Relaxed structures from a DFT study of Ni on B's site in BN (F-43m)

They can include metastable forms and reference structures, such as a clean host or a free molecule. Learned potentials proposed many of the starting structures, and made any amorphous part.

A periodic cell (B63N64Ni, charge -1, net moment 2 μB), relaxed in DD-RSH-CAM:
128
Lattice="-7.2194 0 7.2194 0 7.2194 7.2194 -7.2194 7.2194 0" pbc="T T T"
Ni -7.213 7.224 0.072
N -2.706 2.704 2.701
N -4.514 4.512 2.701
N -6.323 6.323 2.699
N -8.116 8.115 2.699
B -3.61 3.609 3.608
B -5.419 5.419 3.603
B -7.219 7.219 3.603
B -9.02 9.019 3.604
N -4.513 2.705 4.508
N -6.317 4.514 4.508
N -2.707 4.512 4.508
N -8.122 6.316 4.51
N -4.515 6.316 4.508
N -9.925 8.121 4.508
N -6.317 8.122 4.511
N -8.122 9.923 4.507
B -9.028 3.613 5.413
B -5.418 3.609 5.416
B -7.22 5.413 5.413
B -3.61 5.416 5.416
B -9.025 7.219 5.413
B -5.415 7.218 5.413
B -10.829 9.021 5.416
B -7.22 9.024 5.414
B -3.613 9.027 5.413
B -9.021 10.828 5.416
B -5.411 10.825 5.413
N -6.316 2.713 6.316
N -8.121 4.514 6.314
N -4.515 4.513 6.312
N -9.925 6.317 6.314
N -6.318 6.317 6.314
N -2.715 6.315 6.316
N -11.725 8.122 6.316
N -8.121 8.12 6.314
N -4.515 8.121 6.313
N -9.925 9.924 6.312
N -6.317 9.923 6.313
N -8.123 11.723 6.316
B -7.216 3.606 7.219
B -9.025 5.413 7.219
B -5.414 5.413 7.22
B -10.832 7.223 7.219
B -7.22 7.218 7.22
B -3.607 7.216 7.219
B -9.025 9.025 7.22
B -5.414 9.024 7.22
B -12.599 9.058 7.248
B -10.829 10.829 7.225
B -7.223 10.83 7.218
B -9.058 12.6 7.246
N -8.116 2.711 8.116
N -9.927 4.513 8.119
N -6.316 4.514 8.121
N -11.727 6.322 8.115
N -8.122 6.316 8.118
N -4.515 6.315 8.12
N -9.923 8.123 8.121
N -6.318 8.12 8.118
N -2.711 8.115 8.115
N -8.124 9.923 8.121
N -4.513 9.926 8.119
N -11.699 9.959 8.121
N -9.958 11.7 8.12
N -6.324 11.726 8.115
N -13.362 8.296 8.265
N -8.289 13.367 8.254
B -9.02 3.608 9.02
B -10.831 5.419 9.021
B -7.219 5.414 9.026
B -9.024 7.22 9.026
B -5.415 7.218 9.026
B -12.601 7.259 9.047
B -10.82 9.031 9.03
B -7.22 9.023 9.026
B -3.609 9.018 9.02
B -14.398 9.056 9.046
B -12.626 10.837 9.031
B -9.032 10.82 9.03
B -5.42 10.83 9.02
B -10.838 12.626 9.03
B -7.26 12.603 9.044
B -9.054 14.397 9.044
N -8.122 4.513 9.923
N -9.925 6.316 9.923
N -6.316 6.315 9.924
N -8.123 8.123 9.924
N -4.513 8.121 9.924
N -9.926 9.926 9.929
N -6.318 9.925 9.924
N -11.732 11.731 9.929
N -11.701 8.126 9.954
N -13.532 9.957 9.954
N -8.126 11.702 9.952
N -9.955 13.531 9.952
B -9.02 5.418 10.832
B -10.826 7.225 10.833
B -7.22 7.219 10.835
B -12.628 9.03 10.838
B -9.028 9.027 10.829
B -5.42 9.019 10.832
B -14.432 10.832 10.833
B -10.829 10.828 10.834
B -7.227 10.826 10.833
B -12.631 12.63 10.829
B -9.03 12.627 10.838
B -10.832 14.431 10.832
N -8.12 6.319 11.727
N -9.948 8.121 11.71
N -6.321 8.118 11.728
N -11.731 9.927 11.732
N -8.123 9.946 11.711
N -13.535 11.711 11.711
N -9.927 11.73 11.732
N -11.711 13.534 11.711
B -9.04 7.247 12.621
B -7.249 9.039 12.621
B -14.411 12.617 12.62
B -10.825 12.629 12.633
B -12.619 14.408 12.621
N -8.246 8.243 13.408
N -13.415 13.41 13.407
N -9.948 9.947 13.534
N -11.711 11.71 13.535
B -9.041 9.04 14.405
B -10.829 10.829 14.432
B -12.618 12.616 14.405
